Relaxed structures: Si5C2Sn3

One point defect at a time was put into Si5C2Sn3: Sn-on-Si antisite (next to 3 Si and 1 Sn); Si vacancy (next to 3 C). The perfect cell has 30 atoms. Its lattice was held, and the atoms relaxed.

Si5C2Sn3 (Cm), relaxed in PBEsol:
{"group": "Cm", "cell": {"a": 13.541, "b": 3.244, "c": 10.019, "beta": 122.84}, "sites": [["C", "2a", 0.1433, 0.5, 0.1597], ["C", "2a", 0.3766, 0, 0.3965], ["Si", "2a", 0.0089, 0, 0.7528], ["Si", "2a", 0.1091, 0.5, 0.9543], ["Si", "2a", 0.1256, 0, 0.4458], ["Si", "2a", 0.2154, 0, 0.2766], ["Si", "2a", 0.4565, 0.5, 0.476], ["Sn", "2a", 0.2904, 0.5, 0.6621], ["Sn", "2a", 0.2912, 0.5, 0.9382], ["Sn", "2a", 0.4829, 0, 0.1881]]}

A neutral Sn-on-Si antisite (next to 3 Si and 1 Sn) in Si5C2Sn3 (Cm), 30-atom cell, relaxed in r2SCAN:
30
Lattice="6.8274 4.9357 -0.2392 -6.8274 4.9357 0.2392 1.5505 4.9357 8.3049" pbc="T T T"
C 1.081 1.645 1.305
C 1.144 4.941 1.319
C 1.144 8.221 1.319
Sn -1.133 4.976 1.517
Sn 5.626 6.581 1.504
Sn -1.133 8.185 1.517
Si 1.475 3.294 2.259
Si 1.523 6.581 2.293
Si 1.475 9.867 2.259
C 3.06 9.864 3.131
C 3.075 6.581 3.254
C -3.767 8.233 3.37
Si -0.679 6.581 3.61
Si -0.651 3.468 3.794
Si -0.651 9.694 3.794
Si 3.721 4.902 3.851
Si -3.076 6.581 3.908
Si 3.721 8.26 3.851
Sn 0.167 11.517 5.421
Sn 0.461 5.082 5.586
Sn 0.461 8.079 5.586
Sn 2.86 11.517 6.078
Si 2.962 8.269 6.219
Si -3.866 9.828 6.459
Sn 5.915 9.873 7.738
Si 3.233 6.581 7.847
Si 3.387 9.814 7.933
Sn -1.051 11.517 7.871
Si 3.387 13.219 7.933
Sn -0.912 8.224 7.978

A neutral Sn-on-Si antisite (next to 3 Si and 1 Sn) in Si5C2Sn3 (Cm), 30-atom cell, relaxed in PBEsol:
30
Lattice="6.7676 4.8656 -0.2006 -6.7676 4.8656 0.2006 1.5863 4.8656 8.3747" pbc="T T T"
C 1.056 1.622 1.343
C 1.123 4.88 1.355
C 1.123 8.095 1.355
Sn -1.177 4.925 1.523
Sn -1.177 8.05 1.523
Sn 5.527 6.488 1.577
Si 1.448 3.25 2.295
Si 1.502 6.488 2.341
Si 1.448 9.725 2.295
C 3.049 9.723 3.165
C 3.06 6.488 3.317
C -3.719 8.118 3.366
Si -0.612 6.488 3.701
Si -0.62 3.478 3.789
Si -0.62 9.497 3.789
Si 3.724 4.828 3.897
Si -3.008 6.488 3.892
Si 3.724 8.147 3.897
Sn 0.19 11.353 5.411
Sn 0.576 4.974 5.625
Sn 0.576 8.001 5.625
Sn 2.874 11.353 6.11
Si 3.064 8.172 6.302
Si -3.703 9.669 6.502
Sn 5.915 9.749 7.784
Si 3.201 6.488 7.949
Sn -1.034 11.353 7.862
Sn -0.852 8.092 7.985
Si 3.393 9.719 8.038
Si 3.393 12.987 8.038

A neutral Si vacancy (next to 3 C) in Si5C2Sn3 (Cm), 30-atom cell, relaxed in r2SCAN:
29
Lattice="6.8274 4.9357 -0.2392 -6.8274 4.9357 0.2392 1.5505 4.9357 8.3049" pbc="T T T"
C 1.069 1.936 1.033
C 1.069 7.935 1.033
C 1.018 4.936 1.346
Sn 5.91 6.522 1.365
Sn -0.918 8.285 1.604
Sn -1.384 4.936 1.743
Si 1.533 3.286 2.14
Si 1.533 6.585 2.14
C 2.979 6.595 3.208
C -3.019 4.936 3.27
C -3.848 8.211 3.447
Si 6.202 7.955 3.707
Si 3.82 8.181 3.814
Si -0.962 9.871 3.791
Si 3.515 4.936 3.924
Si -0.626 6.852 3.946
Si -3.007 6.626 4.053
Sn 0.182 4.936 5.513
Sn 0.48 8.401 5.68
Sn 0.48 11.342 5.68
Si 3.017 8.347 6.109
Si 3.017 11.396 6.109
Si 2.688 4.936 6.172
Si 3.249 6.605 7.709
Si 3.249 13.138 7.709
Sn 5.819 9.871 7.799
Si 3.253 9.871 7.899
Sn -1.009 8.18 8.035
Sn -1.009 11.563 8.035

A neutral Si vacancy (next to 3 C) in Si5C2Sn3 (Cm), 30-atom cell, relaxed in PBEsol:
29
Lattice="6.7676 4.8656 -0.2006 -6.7676 4.8656 0.2006 1.5863 4.8656 8.3747" pbc="T T T"
C 1.024 1.918 1.033
C 1.024 7.814 1.033
Sn 5.777 6.406 1.363
C 0.902 4.866 1.516
Sn -0.99 8.191 1.563
Sn -1.411 4.866 1.691
Si 1.431 3.19 2.271
Si 1.431 6.541 2.271
C 2.986 6.508 3.231
C -2.919 4.866 3.279
C -3.781 8.089 3.431
Si 6.257 7.719 3.746
Si 3.871 8.039 3.816
Si -0.511 6.877 3.947
Si -0.876 9.731 3.869
Si 3.518 4.866 3.975
Si -2.897 6.558 4.016
Sn 0.165 4.866 5.479
Sn 0.651 8.264 5.769
Sn 0.651 11.198 5.769
Si 2.659 4.866 6.224
Si 3.204 8.369 6.174
Si 3.204 11.094 6.174
Si 3.207 6.55 7.759
Sn 5.734 9.731 7.821
Si 3.207 12.913 7.759
Sn -0.99 8.079 8.023
Sn -0.99 11.383 8.023
Si 3.193 9.731 8.151
